Relaxed structures: Cu2CdGeTe4

In Cu2CdGeTe4, a fraction x of the Cu atoms was replaced by Ag. Every composition used one cell of 16 atoms with 4 of these sites, and the atoms and the lattice relaxed.

Cu2CdGeTe4 (Fmm2), relaxed in PBEsol (VASP):
{"group": "Fmm2", "cell": {"a": 8.669, "b": 8.695, "c": 11.904}, "sites": [["Cd", "4a", 0, 0, 0.9998], ["Cu", "8b", 0.25, 0.25, 0.2498], ["Ge", "4a", 0, 0, 0.5], ["Te", "8c", 0, 0.2376, 0.3612], ["Te", "8d", 0.2377, 0, 0.639]]}

Cu3AgCd2Ge2Te8 (C2), relaxed in r2SCAN (GPAW):
{"group": "C2", "cell": {"a": 8.813, "b": 12.087, "c": 8.821, "beta": 90.03}, "sites": [["Ag", "2b", 0, 0.5015, 0.5], ["Cd", "4c", 0.2474, 0.75, 0.7526], ["Cu", "2a", 0, 0.5027, 0], ["Cu", "2a", 0, 0.9993, 0], ["Cu", "2b", 0, 0.9968, 0.5], ["Ge", "4c", 0.2486, 0.2499, 0.755], ["Te", "4c", 0.014, 0.3814, 0.7634], ["Te", "4c", 0.0164, 0.8866, 0.2495], ["Te", "4c", 0.2367, 0.121, 0.5163], ["Te", "4c", 0.2494, 0.611, 0.0139]]}

CuAgCdGeTe4 (C2), relaxed in PBEsol (VASP):
{"group": "C2", "cell": {"a": 8.842, "b": 12.057, "c": 6.263, "beta": 134.87}, "sites": [["Ag", "2b", 0, 0.7498, 0.5], ["Cd", "2a", 0, 0.9997, 0], ["Cu", "2b", 0, 0.2496, 0.5], ["Ge", "2a", 0, 0.5001, 0], ["Te", "4c", 0.2238, 0.367, 0.4728], ["Te", "4c", 0.249, 0.6334, 0.0248]]}

CuAgCdGeTe4 (C2), relaxed in r2SCAN (GPAW):
{"group": "C2", "cell": {"a": 8.906, "b": 12.183, "c": 6.298, "beta": 134.98}, "sites": [["Ag", "2b", 0, 0.2496, 0.5], ["Cd", "2a", 0, 0.9998, 0], ["Cu", "2b", 0, 0.7501, 0.5], ["Ge", "2a", 0, 0.5001, 0], ["Te", "4c", 0.2207, 0.6311, 0.9733], ["Te", "4c", 0.2469, 0.3691, 0.4677]]}

CuAg3Cd2Ge2Te8 (C2), relaxed in r2SCAN (GPAW):
{"group": "C2", "cell": {"a": 8.94, "b": 12.448, "c": 8.947, "beta": 90.01}, "sites": [["Ag", "2a", 0, 0.5017, 0], ["Ag", "2a", 0, 0.9934, 0], ["Ag", "2b", 0, 0.5068, 0.5], ["Cd", "4c", 0.2483, 0.7501, 0.7474], ["Cu", "2b", 0, 0.9981, 0.5], ["Ge", "4c", 0.2474, 0.2498, 0.7447], ["Te", "4c", 0.0152, 0.3759, 0.7485], ["Te", "4c", 0.0179, 0.8791, 0.2645], ["Te", "4c", 0.2359, 0.1175, 0.5151], ["Te", "4c", 0.2487, 0.1275, 0.9822]]}

Ag2CdGeTe4 (Fmm2), relaxed in PBEsol (VASP):
{"group": "Fmm2", "cell": {"a": 8.928, "b": 8.954, "c": 12.516}, "sites": [["Ag", "8b", 0.25, 0.25, 0.2497], ["Cd", "4a", 0, 0, 0.9997], ["Ge", "4a", 0, 0, 0.5001], ["Te", "8c", 0, 0.2353, 0.3736], ["Te", "8d", 0.2357, 0, 0.6267]]}

Ag2CdGeTe4 (Fmm2), relaxed in r2SCAN (GPAW):
{"group": "Fmm2", "cell": {"a": 8.977, "b": 8.98, "c": 12.726}, "sites": [["Ag", "8b", 0.25, 0.25, 0.2499], ["Cd", "4a", 0, 0, 0.9998], ["Ge", "4a", 0, 0, 0.5001], ["Te", "8c", 0, 0.2327, 0.3762], ["Te", "8d", 0.233, 0, 0.6239]]}
